Relaxed structures from a DFT study of Ge on Sb's site in Sb2Se3 (Pnma)

They can include metastable forms and reference structures, such as a clean host or a free molecule. Learned potentials proposed many of the starting structures, and made any amorphous part.

A periodic cell (GeSb23Se36, charge +3), relaxed in HSE06:
60
Lattice="0 0 -11.609 0 -11.9659 0 -12.0115 0 0" pbc="T T T"
Sb -4.257 -8.897 -11.167
Sb -4.271 -4.887 -11.239
Sb -4.266 -0.923 -11.153
Se -10.601 -5.141 -10.896
Se -10.401 -1.252 -10.94
Se -11.885 -9.913 -10.759
Se -6.579 -8.907 -10.101
Se -6.586 -4.933 -10.118
Se -6.613 -0.926 -10.109
Sb -11.792 -3.126 -9.748
Se -3.436 -10.907 -9.404
Se -3.409 -6.909 -9.415
Se -3.451 -2.919 -9.414
Ge -11.127 -11.638 -9.321
Sb -11.9 -6.841 -9.259
Se -9.317 -10.85 -8.092
Se -9.576 -7.09 -8.084
Se -9.522 -3.092 -8.134
Sb -5.53 -10.886 -7.812
Sb -5.508 -6.882 -7.798
Sb -5.547 -2.907 -7.785
Se -0.477 -0.768 -7.69
Se -0.611 -5.082 -7.36
Se -0.694 -9 -7.152
Se -4.438 -8.881 -6.391
Sb -10.144 -4.969 -6.39
Se -4.432 -4.883 -6.405
Se -4.447 -0.915 -6.409
Sb -10.207 -1.119 -6.311
Sb -10.282 -9.009 -6.167
Sb -1.774 -7.072 -5.474
Sb -1.755 -10.956 -5.322
Se -7.586 -10.943 -5.185
Se -7.584 -6.94 -5.225
Se -7.598 -2.944 -5.197
Sb -1.899 -2.929 -5.087
Se -11.364 -2.942 -4.551
Se -11.358 -11.063 -4.361
Se -11.42 -7.003 -4.309
Sb -6.527 -8.939 -3.796
Sb -6.488 -4.961 -3.813
Sb -6.457 -0.954 -3.825
Se -2.469 -9.038 -3.603
Se -2.438 -4.893 -3.504
Se -2.44 -0.934 -3.355
Sb -0.178 -8.776 -2.381
Se -8.614 -8.908 -2.172
Se -8.572 -4.936 -2.188
Se -8.537 -0.949 -2.187
Sb -0.143 -1.032 -1.993
Sb -0.266 -4.941 -1.88
Se -5.415 -10.894 -1.512
Se -5.39 -6.913 -1.512
Se -5.345 -2.942 -1.511
Se -1.459 -6.997 -0.844
Se -1.366 -10.978 -0.635
Se -1.448 -2.947 -0.601
Sb -7.725 -10.925 -0.415
Sb -7.709 -6.9 -0.414
Sb -7.669 -2.954 -0.415

A periodic cell (GeSb23Se36, charge +2, net moment 1 μB), relaxed in HSE06:
60
Lattice="0 0 -11.609 0 -11.9659 0 -12.0115 0 0" pbc="T T T"
Sb -4.262 -8.915 -11.17
Sb -4.257 -4.95 -11.212
Sb -4.223 -0.94 -11.151
Se -10.484 -8.991 -10.957
Se -10.557 -4.987 -10.916
Se -0.106 -0.451 -10.498
Se -6.604 -8.939 -10.113
Se -6.587 -4.938 -10.122
Se -6.557 -0.966 -10.099
Sb -11.711 -7.006 -9.711
Se -3.445 -10.909 -9.393
Se -3.447 -6.936 -9.407
Se -3.412 -2.955 -9.404
Ge -11.196 -10.59 -9.333
Sb -11.847 -3.16 -9.289
Se -9.298 -11.142 -8.051
Se -9.517 -7.025 -8.108
Se -9.556 -2.996 -8.069
Sb -5.557 -10.902 -7.817
Sb -5.551 -6.922 -7.795
Sb -5.521 -2.931 -7.805
Se -0.455 -9.343 -7.683
Se -0.608 -5.01 -7.321
Se -0.641 -1.083 -7.165
Sb -10.174 -9.066 -6.357
Se -4.449 -8.911 -6.425
Se -4.439 -4.931 -6.412
Se -4.445 -0.923 -6.408
Sb -10.212 -5.162 -6.299
Sb -10.266 -1.164 -6.132
Sb -1.75 -11.061 -5.36
Sb -1.715 -3.031 -5.43
Se -7.56 -10.956 -5.164
Se -7.563 -6.99 -5.181
Sb -1.85 -6.963 -5.218
Se -7.562 -2.997 -5.2
Se -11.353 -7.106 -4.561
Se -11.376 -10.975 -4.367
Se -11.377 -3.052 -4.307
Sb -6.422 -8.979 -3.809
Sb -6.448 -4.984 -3.807
Sb -6.476 -1.003 -3.804
Se -2.479 -1.008 -3.62
Se -2.476 -8.992 -3.517
Se -2.397 -5.066 -3.51
Se -8.513 -8.945 -2.193
Se -8.539 -4.952 -2.183
Se -8.572 -0.972 -2.185
Sb -0.259 -1.044 -2.243
Sb -0.288 -8.922 -2.056
Sb -0.205 -5.005 -1.84
Se -5.373 -10.936 -1.499
Se -5.37 -6.928 -1.488
Se -5.38 -2.957 -1.493
Se -1.435 -10.953 -0.782
Se -1.421 -2.965 -0.746
Se -1.473 -6.978 -0.619
Sb -7.702 -10.929 -0.438
Sb -7.702 -6.946 -0.402
Sb -7.704 -2.983 -0.417

A periodic cell (GeSb23Se36, charge +1), relaxed in HSE06:
60
Lattice="0 0 -11.609 0 -11.9659 0 -12.0115 0 0" pbc="T T T"
Sb -4.283 -8.897 -11.198
Sb -4.26 -4.886 -11.186
Sb -4.269 -0.913 -11.206
Se -10.56 -5.203 -10.972
Se -10.44 -1.142 -11.028
Se -10.84 -9.408 -10.781
Se -6.619 -8.907 -10.131
Se -6.609 -4.94 -10.131
Se -6.606 -0.936 -10.133
Sb -11.651 -3.13 -9.68
Ge -10.856 -11.376 -9.45
Se -3.448 -10.895 -9.439
Sb -11.736 -7.122 -9.433
Se -3.455 -6.923 -9.408
Se -3.465 -2.932 -9.417
Se -9.485 -3.107 -8.122
Se -9.097 -10.993 -7.951
Se -9.53 -7.107 -8.033
Se -0.344 -0.574 -7.887
Sb -5.545 -10.884 -7.844
Sb -5.562 -6.899 -7.823
Sb -5.583 -2.902 -7.819
Se -0.591 -5.09 -7.387
Se -0.592 -9.039 -7.219
Se -4.449 -0.916 -6.468
Se -4.444 -8.889 -6.442
Se -4.484 -4.893 -6.435
Sb -10.178 -1.079 -6.406
Sb -10.255 -5.039 -6.292
Sb -10.265 -8.964 -6.08
Sb -1.684 -7.083 -5.527
Sb -1.728 -10.976 -5.362
Sb -1.828 -3.104 -5.288
Se -7.563 -6.97 -5.184
Se -7.572 -2.938 -5.204
Se -7.527 -10.956 -5.144
Se -11.383 -2.987 -4.527
Se -11.368 -11.09 -4.373
Se -11.364 -7.027 -4.38
Sb -6.45 -8.942 -3.771
Sb -6.466 -4.96 -3.818
Sb -6.402 -0.979 -3.826
Se -2.462 -9.049 -3.671
Se -2.444 -5.006 -3.608
Se -2.527 -1.102 -3.599
Se -8.573 -8.93 -2.2
Se -8.564 -4.919 -2.214
Se -8.503 -0.953 -2.226
Sb -0.402 -1.028 -2.057
Sb -0.395 -9.101 -1.994
Sb -0.315 -5.029 -1.929
Se -5.386 -10.909 -1.493
Se -5.404 -6.908 -1.529
Se -5.359 -2.95 -1.501
Se -1.649 -11.07 -0.775
Se -1.566 -7.042 -0.76
Se -1.48 -3.035 -0.632
Sb -7.739 -10.914 -0.444
Sb -7.728 -6.886 -0.435
Sb -7.703 -2.922 -0.439

A periodic cell (GeSb23Se36, net moment 1 μB), relaxed in HSE06:
60
Lattice="0 0 -11.609 0 -11.9659 0 -12.0115 0 0" pbc="T T T"
Sb -4.273 -8.954 -11.18
Sb -4.278 -4.961 -11.183
Sb -4.273 -0.965 -11.181
Se -10.508 -9.073 -10.921
Se -10.491 -5.018 -10.941
Se -10.526 -0.96 -10.922
Se -6.627 -8.967 -10.123
Se -6.628 -4.978 -10.122
Se -6.628 -0.99 -10.123
Ge -11.273 -10.985 -9.569
Sb -11.629 -7.035 -9.587
Sb -11.638 -2.997 -9.598
Se -3.487 -10.954 -9.393
Se -3.481 -6.967 -9.39
Se -3.485 -2.976 -9.391
Se -9.413 -10.99 -7.986
Se -9.518 -7.001 -8.013
Se -9.524 -3.006 -8.019
Sb -5.602 -10.931 -7.814
Sb -5.597 -6.945 -7.808
Sb -5.599 -2.955 -7.803
Se -0.601 -9.033 -7.346
Se -0.625 -4.995 -7.3
Se -0.61 -0.957 -7.324
Se -4.487 -8.939 -6.438
Se -4.478 -4.948 -6.442
Se -4.487 -0.956 -6.437
Sb -10.284 -9.01 -6.243
Sb -10.29 -5.009 -6.214
Sb -10.285 -1.021 -6.242
Sb -1.733 -10.968 -5.389
Sb -1.72 -6.989 -5.42
Sb -1.718 -2.97 -5.428
Se -7.557 -7 -5.162
Se -7.556 -3.02 -5.165
Se -7.564 -10.994 -5.146
Se -11.39 -6.999 -4.351
Se -11.392 -2.994 -4.351
Se -11.398 -10.977 -4.332
Sb -6.441 -8.994 -3.796
Sb -6.427 -5.01 -3.801
Sb -6.44 -1.025 -3.797
Se -2.517 -8.968 -3.607
Se -2.492 -4.98 -3.635
Se -2.501 -0.991 -3.604
Se -8.546 -8.975 -2.202
Se -8.537 -4.989 -2.207
Se -8.548 -1.004 -2.203
Sb -0.433 -8.979 -1.997
Sb -0.394 -4.966 -2.035
Sb -0.415 -0.952 -1.988
Se -5.384 -10.963 -1.481
Se -5.393 -6.973 -1.482
Se -5.397 -2.99 -1.475
Se -1.532 -6.951 -0.656
Se -1.53 -2.976 -0.659
Se -1.553 -10.954 -0.622
Sb -7.731 -10.984 -0.42
Sb -7.744 -6.987 -0.42
Sb -7.748 -3.005 -0.413

A periodic cell (GeSb23Se36, charge -1), relaxed in HSE06:
60
Lattice="0 0 -11.609 0 -11.9659 0 -12.0115 0 0" pbc="T T T"
Sb -4.283 -8.965 -11.175
Sb -4.295 -4.971 -11.181
Sb -4.281 -0.979 -11.175
Se -10.49 -9.036 -10.962
Se -10.476 -5.019 -10.972
Se -10.482 -0.998 -10.962
Se -6.64 -8.976 -10.122
Se -6.639 -4.987 -10.118
Se -6.641 -0.999 -10.129
Sb -11.605 -7.05 -9.65
Sb -11.605 -2.977 -9.658
Ge -11.579 -10.997 -9.612
Se -3.491 -10.962 -9.388
Se -3.494 -6.973 -9.394
Se -3.491 -2.982 -9.393
Se -9.526 -10.983 -8.066
Se -9.512 -7 -8.03
Se -9.515 -2.998 -8.031
Sb -5.615 -10.941 -7.808
Sb -5.606 -6.949 -7.801
Sb -5.604 -2.966 -7.799
Se -0.64 -8.97 -7.266
Se -0.63 -4.981 -7.268
Se -0.641 -0.99 -7.271
Se -4.477 -8.947 -6.449
Se -4.47 -4.954 -6.445
Se -4.475 -0.965 -6.446
Sb -10.272 -9.041 -6.297
Sb -10.273 -0.982 -6.298
Sb -10.296 -5.011 -6.23
Sb -1.708 -10.944 -5.364
Sb -1.704 -6.974 -5.386
Sb -1.701 -2.946 -5.391
Se -7.534 -7.014 -5.155
Se -7.532 -3.025 -5.154
Se -7.528 -11.002 -5.145
Se -11.366 -10.967 -4.332
Se -11.374 -6.977 -4.326
Se -11.372 -2.992 -4.331
Sb -6.405 -9.005 -3.789
Sb -6.411 -5.019 -3.785
Sb -6.4 -1.033 -3.791
Se -2.475 -8.957 -3.583
Se -2.504 -4.967 -3.591
Se -2.476 -0.981 -3.581
Se -8.53 -8.986 -2.213
Se -8.541 -4.999 -2.217
Se -8.525 -1.01 -2.212
Sb -0.375 -8.959 -1.953
Sb -0.389 -4.954 -2.045
Sb -0.372 -0.951 -1.96
Se -5.398 -10.971 -1.468
Se -5.4 -6.983 -1.468
Se -5.399 -2.995 -1.472
Se -1.555 -10.937 -0.641
Se -1.526 -6.945 -0.644
Se -1.524 -2.954 -0.644
Sb -7.755 -10.993 -0.414
Sb -7.766 -7.013 -0.423
Sb -7.763 -3.006 -0.421

A periodic cell (GeSb23Se36, charge +3), relaxed in DD-RSH-CAM:
60
Lattice="0 0 -11.609 0 -11.9659 0 -12.0115 0 0" pbc="T T T"
Sb -4.254 -8.891 -11.172
Sb -4.26 -4.878 -11.234
Sb -4.255 -0.916 -11.167
Se -10.405 -1.264 -10.958
Se -10.618 -5.169 -10.892
Se -11.883 -9.905 -10.737
Se -6.587 -8.896 -10.095
Se -6.587 -4.925 -10.116
Se -6.606 -0.918 -10.113
Sb -11.806 -3.129 -9.742
Se -3.431 -10.898 -9.404
Se -3.413 -6.901 -9.407
Se -3.438 -2.912 -9.416
Ge -11.102 -11.647 -9.324
Sb -11.971 -6.865 -9.26
Se -9.284 -10.88 -8.072
Se -9.607 -7.091 -8.098
Se -9.534 -3.103 -8.134
Sb -5.542 -10.878 -7.817
Sb -5.529 -6.875 -7.789
Sb -5.553 -2.896 -7.786
Se -0.465 -0.771 -7.688
Se -0.646 -5.065 -7.359
Se -0.701 -8.999 -7.153
Se -4.444 -8.874 -6.387
Sb -10.173 -4.994 -6.385
Se -4.441 -4.871 -6.389
Se -4.445 -0.901 -6.4
Sb -10.187 -1.132 -6.314
Sb -10.29 -8.976 -6.158
Sb -1.788 -7.05 -5.452
Sb -1.767 -10.965 -5.323
Se -7.582 -10.94 -5.198
Se -7.582 -6.934 -5.239
Se -7.591 -2.933 -5.216
Sb -1.891 -2.966 -5.085
Se -11.351 -2.957 -4.518
Se -11.364 -11.063 -4.347
Se -11.415 -6.998 -4.323
Sb -6.512 -8.934 -3.808
Sb -6.478 -4.952 -3.812
Sb -6.44 -0.948 -3.843
Se -2.482 -9.04 -3.596
Se -2.428 -4.929 -3.484
Se -2.438 -0.943 -3.351
Sb -0.179 -8.823 -2.367
Se -8.615 -8.902 -2.186
Se -8.584 -4.92 -2.197
Se -8.535 -0.938 -2.202
Sb -0.113 -1.044 -2.037
Sb -0.231 -4.973 -1.832
Se -5.408 -10.883 -1.518
Se -5.39 -6.9 -1.527
Se -5.339 -2.933 -1.525
Se -1.46 -7.024 -0.804
Se -1.328 -10.943 -0.646
Se -1.431 -2.951 -0.608
Sb -7.729 -10.918 -0.425
Sb -7.716 -6.886 -0.426
Sb -7.671 -2.943 -0.426

A periodic cell (GeSb23Se36, charge +2, net moment 1 μB), relaxed in DD-RSH-CAM:
60
Lattice="0 0 -11.609 0 -11.9659 0 -12.0115 0 0" pbc="T T T"
Sb -4.256 -8.916 -11.172
Sb -4.248 -4.949 -11.213
Sb -4.214 -0.939 -11.152
Se -10.485 -9.002 -10.962
Se -10.547 -4.987 -10.923
Se -0.121 -0.467 -10.505
Se -6.607 -8.937 -10.106
Se -6.588 -4.937 -10.114
Se -6.558 -0.964 -10.093
Sb -11.719 -7.008 -9.715
Se -3.439 -10.907 -9.386
Se -3.442 -6.936 -9.401
Se -3.404 -2.955 -9.397
Ge -11.199 -10.602 -9.333
Sb -11.85 -3.146 -9.297
Se -9.296 -11.148 -8.055
Se -9.509 -7.025 -8.115
Se -9.555 -3 -8.072
Sb -5.566 -10.9 -7.815
Sb -5.562 -6.921 -7.792
Sb -5.529 -2.93 -7.802
Se -0.466 -9.337 -7.684
Se -0.616 -5.02 -7.319
Se -0.642 -1.087 -7.17
Sb -10.17 -9.06 -6.353
Se -4.448 -8.909 -6.416
Se -4.44 -4.93 -6.403
Se -4.446 -0.921 -6.398
Sb -10.21 -5.161 -6.297
Sb -10.259 -1.164 -6.131
Sb -1.757 -11.056 -5.363
Sb -1.72 -3.037 -5.424
Se -7.56 -10.955 -5.172
Se -7.561 -6.991 -5.19
Sb -1.852 -6.96 -5.223
Se -7.559 -2.998 -5.212
Se -11.35 -7.108 -4.547
Se -11.373 -10.975 -4.359
Se -11.371 -3.057 -4.298
Sb -6.41 -8.979 -3.812
Sb -6.436 -4.984 -3.811
Sb -6.467 -1.003 -3.81
Se -2.483 -1.011 -3.614
Se -2.481 -8.998 -3.509
Se -2.404 -5.063 -3.5
Se -8.52 -8.943 -2.202
Se -8.545 -4.952 -2.191
Se -8.579 -0.972 -2.19
Sb -0.253 -1.04 -2.249
Sb -0.28 -8.921 -2.058
Sb -0.189 -4.999 -1.831
Se -5.37 -10.937 -1.505
Se -5.365 -6.927 -1.495
Se -5.377 -2.954 -1.501
Se -1.442 -10.953 -0.787
Se -1.424 -2.962 -0.74
Se -1.476 -6.973 -0.616
Sb -7.708 -10.927 -0.439
Sb -7.707 -6.944 -0.404
Sb -7.709 -2.984 -0.418

A periodic cell (GeSb23Se36, charge +1), relaxed in DD-RSH-CAM:
60
Lattice="0 0 -11.609 0 -11.9659 0 -12.0115 0 0" pbc="T T T"
Sb -4.277 -8.897 -11.199
Sb -4.253 -4.887 -11.186
Sb -4.261 -0.914 -11.208
Se -10.557 -5.206 -10.98
Se -10.435 -1.145 -11.038
Se -10.828 -9.403 -10.794
Se -6.622 -8.907 -10.124
Se -6.611 -4.939 -10.124
Se -6.608 -0.934 -10.126
Sb -11.663 -3.128 -9.684
Ge -10.856 -11.377 -9.458
Se -3.442 -10.894 -9.434
Sb -11.747 -7.124 -9.436
Se -3.448 -6.923 -9.401
Se -3.457 -2.931 -9.409
Se -9.483 -3.108 -8.128
Se -9.098 -10.993 -7.953
Se -9.529 -7.109 -8.041
Se -0.35 -0.579 -7.89
Sb -5.552 -10.883 -7.842
Sb -5.57 -6.897 -7.82
Sb -5.592 -2.901 -7.816
Se -0.597 -5.087 -7.392
Se -0.594 -9.04 -7.224
Se -4.448 -0.914 -6.459
Se -4.444 -8.887 -6.433
Se -4.484 -4.889 -6.425
Sb -10.174 -1.087 -6.397
Sb -10.251 -5.041 -6.291
Sb -10.259 -8.965 -6.08
Sb -1.693 -7.081 -5.522
Sb -1.734 -10.98 -5.364
Sb -1.831 -3.106 -5.29
Se -7.529 -10.956 -5.151
Se -7.564 -6.97 -5.194
Se -7.572 -2.936 -5.214
Se -11.379 -2.99 -4.517
Se -11.364 -11.093 -4.365
Se -11.361 -7.025 -4.372
Sb -6.443 -8.941 -3.775
Sb -6.458 -4.959 -3.822
Sb -6.392 -0.979 -3.831
Se -2.467 -9.048 -3.664
Se -2.45 -5.009 -3.6
Se -2.532 -1.1 -3.591
Se -8.581 -8.928 -2.207
Se -8.571 -4.918 -2.222
Se -8.509 -0.953 -2.236
Sb -0.393 -1.027 -2.057
Sb -0.387 -9.102 -1.989
Sb -0.303 -5.03 -1.922
Se -5.383 -10.907 -1.5
Se -5.4 -6.906 -1.538
Se -5.355 -2.949 -1.51
Se -1.652 -11.072 -0.771
Se -1.568 -7.042 -0.755
Se -1.482 -3.034 -0.624
Sb -7.744 -10.914 -0.445
Sb -7.734 -6.885 -0.436
Sb -7.708 -2.921 -0.44

A periodic cell (GeSb23Se36, net moment 1 μB), relaxed in DD-RSH-CAM:
60
Lattice="0 0 -11.609 0 -11.9659 0 -12.0115 0 0" pbc="T T T"
Sb -4.267 -8.957 -11.182
Sb -4.269 -4.961 -11.183
Sb -4.267 -0.968 -11.181
Se -10.482 -5.026 -10.959
Se -10.505 -9.063 -10.939
Se -10.521 -0.973 -10.942
Se -6.629 -8.967 -10.117
Se -6.627 -4.984 -10.118
Se -6.632 -0.994 -10.119
Ge -11.351 -10.978 -9.607
Sb -11.64 -7.031 -9.609
Sb -11.647 -3.001 -9.621
Se -3.482 -10.956 -9.384
Se -3.479 -6.97 -9.386
Se -3.477 -2.975 -9.386
Se -9.454 -10.987 -8.018
Se -9.511 -7.002 -8.028
Se -9.523 -3.007 -8.028
Sb -5.609 -10.93 -7.807
Sb -5.605 -6.942 -7.8
Sb -5.607 -2.955 -7.797
Se -0.626 -9.032 -7.351
Se -0.632 -4.99 -7.287
Se -0.626 -0.957 -7.332
Se -4.484 -8.938 -6.421
Se -4.473 -4.947 -6.43
Se -4.485 -0.958 -6.424
Sb -10.277 -9.016 -6.269
Sb -10.279 -1.004 -6.263
Sb -10.278 -5.011 -6.216
Sb -1.752 -10.971 -5.378
Sb -1.722 -6.994 -5.416
Sb -1.716 -2.965 -5.421
Se -7.571 -10.995 -5.165
Se -7.559 -7.001 -5.172
Se -7.555 -3.023 -5.175
Se -11.399 -10.971 -4.338
Se -11.388 -6.998 -4.339
Se -11.383 -2.994 -4.342
Sb -6.434 -8.998 -3.803
Sb -6.416 -5.013 -3.804
Sb -6.432 -1.025 -3.806
Se -2.517 -8.968 -3.587
Se -2.5 -4.972 -3.621
Se -2.503 -0.988 -3.576
Se -8.555 -8.977 -2.207
Se -8.543 -4.993 -2.212
Se -8.549 -1.006 -2.203
Sb -0.412 -8.974 -1.985
Sb -0.378 -4.963 -2.043
Sb -0.387 -0.957 -1.975
Se -5.382 -10.965 -1.488
Se -5.386 -6.974 -1.486
Se -5.392 -2.986 -1.478
Se -1.519 -10.957 -0.552
Se -1.516 -6.943 -0.635
Se -1.513 -2.974 -0.636
Sb -7.733 -10.983 -0.416
Sb -7.746 -6.992 -0.421
Sb -7.752 -3.007 -0.411

A periodic cell (GeSb23Se36, charge -1), relaxed in DD-RSH-CAM:
60
Lattice="0 0 -11.609 0 -11.9659 0 -12.0115 0 0" pbc="T T T"
Sb -4.277 -8.966 -11.177
Sb -4.288 -4.972 -11.184
Sb -4.274 -0.979 -11.177
Se -10.489 -9.039 -10.97
Se -10.475 -5.021 -10.98
Se -10.481 -0.999 -10.969
Se -6.64 -8.975 -10.111
Se -6.638 -4.987 -10.107
Se -6.64 -0.999 -10.118
Sb -11.617 -7.05 -9.659
Sb -11.618 -2.978 -9.667
Ge -11.588 -10.998 -9.622
Se -3.487 -10.963 -9.38
Se -3.49 -6.974 -9.387
Se -3.488 -2.982 -9.385
Se -9.528 -10.983 -8.072
Se -9.515 -7 -8.037
Se -9.518 -2.998 -8.038
Sb -5.623 -10.94 -7.8
Sb -5.614 -6.948 -7.792
Sb -5.612 -2.965 -7.79
Se -0.639 -8.97 -7.277
Se -0.629 -4.981 -7.28
Se -0.64 -0.989 -7.283
Se -4.474 -8.946 -6.44
Se -4.467 -4.953 -6.435
Se -4.473 -0.964 -6.437
Sb -10.268 -9.039 -6.291
Sb -10.269 -0.983 -6.292
Sb -10.291 -5.01 -6.226
Sb -1.713 -10.945 -5.369
Sb -1.71 -6.975 -5.392
Sb -1.707 -2.946 -5.396
Se -7.532 -11.004 -5.155
Se -7.538 -7.015 -5.164
Se -7.535 -3.026 -5.163
Se -11.367 -10.967 -4.321
Se -11.376 -6.977 -4.315
Se -11.373 -2.992 -4.32
Sb -6.397 -9.005 -3.798
Sb -6.403 -5.02 -3.793
Sb -6.392 -1.033 -3.8
Se -2.472 -8.957 -3.578
Se -2.498 -4.967 -3.586
Se -2.473 -0.981 -3.575
Se -8.533 -8.985 -2.22
Se -8.544 -4.999 -2.225
Se -8.529 -1.009 -2.22
Sb -0.378 -4.954 -2.035
Sb -0.365 -8.958 -1.942
Sb -0.362 -0.949 -1.949
Se -5.398 -10.971 -1.479
Se -5.401 -6.983 -1.478
Se -5.4 -2.995 -1.483
Se -1.556 -10.935 -0.632
Se -1.528 -6.943 -0.634
Se -1.526 -2.951 -0.635
Sb -7.76 -10.992 -0.412
Sb -7.773 -7.012 -0.42
Sb -7.769 -3.005 -0.419
